Computed properties of YAuNi (Imma)

This crystal was modelled from YPtNi (Imma) by replacing Pt by Au.

Method
The DFT code relaxed the cell in r2SCAN, with the DFT code's soft PAW datasets, plane waves to 500 eV, Gaussian smearing of 0.1 eV. A copy was also relaxed with the hybrid HSE06.

Computing times, on virtual CPUs of a shared AMD EPYC server
Method | k-points | One run
r2SCAN | 10×10×10 | 1.9 min on 1 CPU
r2SCAN+rVV10 | 10×10×10 | 46 s on 1 CPU
HSE06 | 8×8×8 | 52 s on 8 CPUs
HSE12s+SOC | 8×8×8 | 3.9 min on 16 CPUs
PBEsol+DMFT (w2dynamics) | 8×8×8 | not given
One run is the wall time to compute the 6-atom cell from scratch, at fixed geometry with those k-points, plus any analysis of its bands, orbitals and charges, which differs between methods. DMFT's k-points and times are for primitive cells, which can have fewer atoms, and one run covers its bands and all the iterations of its loop.

The properties listed below are for a state with no moment on Ni. The plasma energy is the unscreened one, from the bands' slopes on the Fermi surface, which was sampled on a fine grid of its own, and not on the k-mesh. It is not the plasmon's energy, which is shifted by transitions between bands. Among metals that have been measured, Drude fits to optical data mostly come within 10% of such values for simple and noble metals. They are up to about 40% lower for transition metals and their compounds, and lower still for strongly correlated ones. The mean over directions is a root mean square. Spin-orbit coupling can matter with Au: in tests on metals with 5d elements, it lowered the plasma energy by 5% typically and 17% at most. The product ρλ of resistivity and mean free path follows from the Fermi surface alone, which was sampled on a fine grid of its own, and not on the k-mesh. It assumes one mean free path λ for all electrons, and gives neither ρ nor λ by itself. The smaller it is, the less resistivity a thin film's or wire's surfaces add. As a guide to real films it is rough: among metals that have been measured, fits to resistivity against thickness match it for some, and are larger for most, at times tenfold. The mean over directions is a harmonic one. Spin-orbit coupling can matter with Au: in tests on W and Pt, it raised ρλ by 10 to 25%. HSE06 tends to make a metal's bands too wide and its moments too large, so a GGA is often nearer to measurement.

Structure
The crystal is orthorhombic (Imma). Its primitive cell in extended XYZ format, in Å:
6
Lattice="-2.638 2.8029 3.6442 2.638 -2.8029 3.6442 2.638 2.8029 -3.6442" pbc="T T T"
Ni 1.319 -1.401 1.822
Ni 1.319 1.401 -1.822
Y 2.638 1.401 0.817
Y 0 1.401 2.827
Au 0 2.803 0
Au 0 0 0

Properties
Method | Formation energy (eV/atom) | Volume per atom (Å³) | Drude plasma energy (mean over directions), in eV | Resistivity times mean free path, ρλ (mean over directions), in 10⁻¹⁶ Ω m²
r2SCAN | −0.515 | 17.96 | 3.93 | 14.3
HSE06 | −0.487 | 18.10 | n/a | n/a

It has no band gap in r2SCAN. It has none in HSE06 or HSE12s+SOC either. Dynamical mean-field theory (PBEsol+DMFT in w2dynamics; U = 8.5 eV and J = 0.93 eV on Ni d) describes the paramagnet at 600 K. Such results depend on U and J. The paramagnet is a Fermi liquid. It has a mass enhancement of 1.1 and no large unscreened d moment.

Stability
At 0 K, PBEsol in a DFT program finds an imaginary vibration in a supercell of 48 atoms, which may only come from too few k-points.